Relaxed structures: PtPdSi

One point defect at a time was put into PtPdSi: Pd-on-Si antisite (next to 4 Pd and 5 Pt); Si vacancy (next to 5 Pd and 4 Pt); Pd-on-Pt antisite (4-fold site). The perfect cell has 36 atoms. Its lattice was held, and the atoms relaxed.

PtPdSi (Amm2), relaxed in PBEsol (VASP):
{"group": "Amm2", "cell": {"a": 3.509, "b": 11.187, "c": 6.462}, "sites": [["Pd", "2b", 0.5, 0, 0.6143], ["Pd", "4d", 0, 0.1317, 0.8645], ["Pt", "2a", 0, 0, 0.2749], ["Pt", "4e", 0.5, 0.1981, 0.1883], ["Si", "2b", 0.5, 0, 0.0054], ["Si", "4d", 0, 0.1696, 0.4999]]}

A neutral Pd-on-Si antisite (next to 4 Pd and 5 Pt) in PtPdSi (Amm2), 36-atom cell, relaxed in PBEsol (VASP):
36
Lattice="7.0172 0 0 3.5086 0 -6.4622 0 11.1874 0" pbc="T T T"
Si 7.017 7.476 -6.458
Si 3.509 3.701 -6.425
Si 3.509 7.504 -6.428
Si 5.258 11.175 -6.433
Si 8.777 11.175 -6.433
Pd 5.314 5.612 -5.73
Pd 8.721 5.612 -5.73
Pt 5.256 2.321 -5.354
Pt 8.779 2.321 -5.354
Pt 5.3 8.904 -5.294
Pt 8.735 8.904 -5.294
Pt 3.509 11.054 -4.808
Pt 7.017 0.006 -4.704
Pd 7.017 4.105 -4.073
Pd 3.509 4.291 -4.105
Pd 3.509 7.09 -4.102
Pd 7.017 7.056 -4.075
Pd 3.509 1.9 -3.244
Si 7.017 1.888 -3.24
Si 1.734 5.589 -3.173
Si 5.283 5.589 -3.173
Si 3.509 9.31 -3.225
Si 7.017 9.294 -3.243
Pd 1.738 11.073 -2.522
Pd 5.279 11.073 -2.522
Pt 1.764 7.836 -2.047
Pt 5.253 7.836 -2.047
Pt 1.701 3.466 -1.825
Pt 5.316 3.466 -1.825
Pt 3.509 5.623 -1.483
Pt 7.017 5.667 -1.414
Pd 7.017 1.417 -0.909
Pd 3.509 9.7 -0.874
Pd 7.017 9.68 -0.871
Pd 3.509 1.354 -0.769
Si 3.509 3.678 -0.04

A neutral Si vacancy (next to 5 Pd and 4 Pt) in PtPdSi (Amm2), 36-atom cell, relaxed in PBEsol (VASP):
{"group": "Amm2", "cell": {"a": 11.187, "b": 7.017, "c": 12.924}, "sites": [["Pd", "2a", 0, 0, 0.4427], ["Pd", "2a", 0, 0, 0.9662], ["Pd", "2b", 0.5, 0, 0.1844], ["Pd", "2b", 0.5, 0, 0.6876], ["Pd", "8f", 0.1275, 0.2362, 0.8236], ["Pd", "8f", 0.365, 0.2373, 0.061], ["Pt", "4c", 0.187, 0, 0.1541], ["Pt", "4c", 0.2143, 0, 0.6636], ["Pt", "4c", 0.2946, 0, 0.4104], ["Pt", "4c", 0.3158, 0, 0.8792], ["Pt", "4d", 0, 0.2103, 0.6289], ["Pt", "4e", 0.5, 0.2299, 0.3569], ["Si", "2a", 0, 0, 0.2506], ["Si", "2b", 0.5, 0, 0.5003], ["Si", "2b", 0.5, 0, 0.9832], ["Si", "8f", 0.1605, 0.2409, 0.5062], ["Si", "8f", 0.3253, 0.2327, 0.2472]]}

A neutral Pd-on-Pt antisite (4-fold site) in PtPdSi (Amm2), 36-atom cell, relaxed in PBEsol (VASP):
{"group": "Amm2", "cell": {"a": 11.187, "b": 7.017, "c": 12.924}, "sites": [["Pd", "2a", 0, 0, 0.8651], ["Pd", "4c", 0.1305, 0, 0.0684], ["Pd", "4c", 0.1328, 0, 0.5673], ["Pd", "4c", 0.3678, 0, 0.3177], ["Pd", "4c", 0.3687, 0, 0.8177], ["Pd", "4d", 0, 0.2446, 0.6945], ["Pd", "4e", 0.5, 0.2491, 0.4427], ["Pt", "2a", 0, 0, 0.3628], ["Pt", "2b", 0.5, 0, 0.1119], ["Pt", "2b", 0.5, 0, 0.613], ["Pt", "8f", 0.1964, 0.2477, 0.9045], ["Pt", "8f", 0.3024, 0.2493, 0.155], ["Si", "4c", 0.1693, 0, 0.2505], ["Si", "4c", 0.1695, 0, 0.7505], ["Si", "4c", 0.3295, 0, 0.9999], ["Si", "4c", 0.3308, 0, 0.4998], ["Si", "4d", 0, 0.2489, 0.4985], ["Si", "4e", 0.5, 0.2494, 0.2472]]}
